Relaxed structures: Co5NiAl6

Films of Co5NiAl6 with (100) faces were cut to different thicknesses. Each has the bulk's composition, and bare surfaces. Indices refer to the conventional cell of the ordered crystal (P2/m). On the cubic axes of the simpler crystal in which Co and Ni aren't told apart, (100) is of the type {110}. The in-plane lattice was held at the bulk's, and all atoms relaxed.

The (100) surface of Co5NiAl6 (P2/m), 6.0 Å film, relaxed in r2SCAN:
12
Lattice="2.8254 0 0 0 8.0153 0 0 0 17.0393" pbc="T T F"
Al 0 1.953 6.38
Al 0 5.961 6.446
Co 1.413 3.947 6.613
Co 1.413 7.974 6.613
Ni 1.413 1.953 8.52
Al 0 3.979 8.52
Co 1.413 5.961 8.52
Al 0 7.943 8.52
Co 1.413 3.947 10.426
Co 1.413 7.974 10.426
Al 0 5.961 10.594
Al 0 1.953 10.659

The (100) surface of Co5NiAl6 (P2/m), 6.0 Å film, relaxed in PBEsol:
12
Lattice="2.8226 0 0 0 8.0168 0 0 0 17.0393" pbc="T T F"
Al 0 1.954 6.366
Al 0 5.962 6.441
Co 1.411 3.945 6.614
Co 1.411 7.979 6.614
Ni 1.411 1.954 8.52
Al 0 3.98 8.52
Co 1.411 5.962 8.52
Al 0 7.945 8.52
Co 1.411 3.945 10.425
Co 1.411 7.979 10.426
Al 0 5.962 10.599
Al 0 1.954 10.673

The (100) surface of Co5NiAl6 (P2/m), 12.0 Å film, relaxed in r2SCAN:
24
Lattice="2.8254 0 0 0 8.0153 0 0 0 23.0493" pbc="T T F"
Al 0 1.928 6.338
Al 0 5.935 6.433
Co 1.413 3.92 6.625
Co 1.413 7.951 6.62
Ni 1.413 1.927 8.536
Al 0 3.957 8.513
Al 0 7.914 8.508
Co 1.413 5.936 8.554
Al 0 1.929 10.54
Co 1.413 3.924 10.522
Al 0 5.935 10.524
Co 1.413 7.947 10.52
Co 1.413 1.92 12.529
Al 0 3.933 12.525
Co 1.413 5.943 12.527
Al 0 7.938 12.509
Al 0 1.953 14.541
Co 1.413 3.931 14.496
Al 0 5.911 14.537
Ni 1.413 7.941 14.513
Co 1.413 1.917 16.429
Co 1.413 5.948 16.424
Al 0 3.932 16.616
Al 0 7.94 16.711

The (100) surface of Co5NiAl6 (P2/m), 12.0 Å film, relaxed in PBEsol:
24
Lattice="2.8226 0 0 0 8.0168 0 0 0 23.0493" pbc="T T F"
Al 0 1.929 6.325
Al 0 5.937 6.428
Co 1.411 3.917 6.624
Co 1.411 7.956 6.619
Ni 1.411 1.928 8.529
Al 0 3.959 8.516
Al 0 7.916 8.511
Co 1.411 5.938 8.551
Al 0 1.929 10.541
Co 1.411 3.923 10.522
Al 0 5.936 10.523
Co 1.411 7.951 10.517
Co 1.411 1.919 12.532
Al 0 3.933 12.527
Co 1.411 5.946 12.528
Al 0 7.94 12.508
Al 0 1.954 14.538
Co 1.411 3.932 14.499
Al 0 5.911 14.533
Ni 1.411 7.941 14.52
Co 1.411 1.913 16.431
Co 1.411 5.952 16.425
Al 0 3.933 16.621
Al 0 7.941 16.724

The (100) surface of Co5NiAl6 (P2/m), 18.0 Å film, relaxed in r2SCAN:
36
Lattice="2.8254 0 0 0 8.0153 0 0 0 29.0592" pbc="T T F"
Al 0 1.906 6.342
Al 0 5.915 6.438
Co 1.413 3.899 6.622
Co 1.413 7.93 6.623
Ni 1.413 1.904 8.539
Al 0 3.935 8.51
Al 0 7.892 8.512
Co 1.413 5.915 8.558
Al 0 1.906 10.54
Co 1.413 3.9 10.521
Al 0 5.91 10.524
Co 1.413 7.923 10.53
Co 1.413 1.906 12.534
Al 0 3.908 12.52
Co 1.413 5.909 12.532
Al 0 7.914 12.512
Al 0 1.918 14.531
Co 1.413 3.907 14.53
Al 0 5.895 14.528
Ni 1.413 7.914 14.53
Co 1.413 1.904 16.527
Al 0 3.905 16.539
Co 1.413 5.908 16.525
Al 0 7.914 16.547
Al 0 1.904 18.535
Co 1.413 3.913 18.538
Al 0 5.907 18.519
Co 1.413 7.905 18.53
Co 1.413 1.898 20.502
Al 0 3.878 20.549
Ni 1.413 5.909 20.52
Al 0 7.936 20.548
Co 1.413 3.914 22.437
Co 1.413 7.899 22.436
Al 0 1.898 22.621
Al 0 5.907 22.718

The (100) surface of Co5NiAl6 (P2/m), 18.0 Å film, relaxed in PBEsol:
36
Lattice="2.8226 0 0 0 8.0168 0 0 0 29.0592" pbc="T T F"
Al 0 1.917 6.33
Al 0 5.926 6.432
Co 1.411 3.907 6.624
Co 1.411 7.945 6.625
Ni 1.411 1.913 8.532
Al 0 3.945 8.516
Al 0 7.901 8.517
Co 1.411 5.925 8.554
Al 0 1.913 10.541
Co 1.411 3.906 10.522
Al 0 5.917 10.524
Co 1.411 7.932 10.527
Co 1.411 1.907 12.539
Al 0 3.912 12.52
Co 1.411 5.916 12.535
Al 0 7.92 12.508
Al 0 1.921 14.531
Co 1.411 3.907 14.53
Al 0 5.894 14.529
Ni 1.411 7.916 14.53
Co 1.411 1.899 16.524
Al 0 3.903 16.539
Co 1.411 5.907 16.521
Al 0 7.912 16.551
Al 0 1.898 18.536
Co 1.411 3.909 18.537
Al 0 5.902 18.518
Co 1.411 7.899 18.532
Co 1.411 1.89 20.505
Al 0 3.87 20.544
Ni 1.411 5.902 20.527
Al 0 7.93 20.542
Co 1.411 3.907 22.436
Co 1.411 7.886 22.435
Al 0 1.888 22.627
Al 0 5.898 22.729
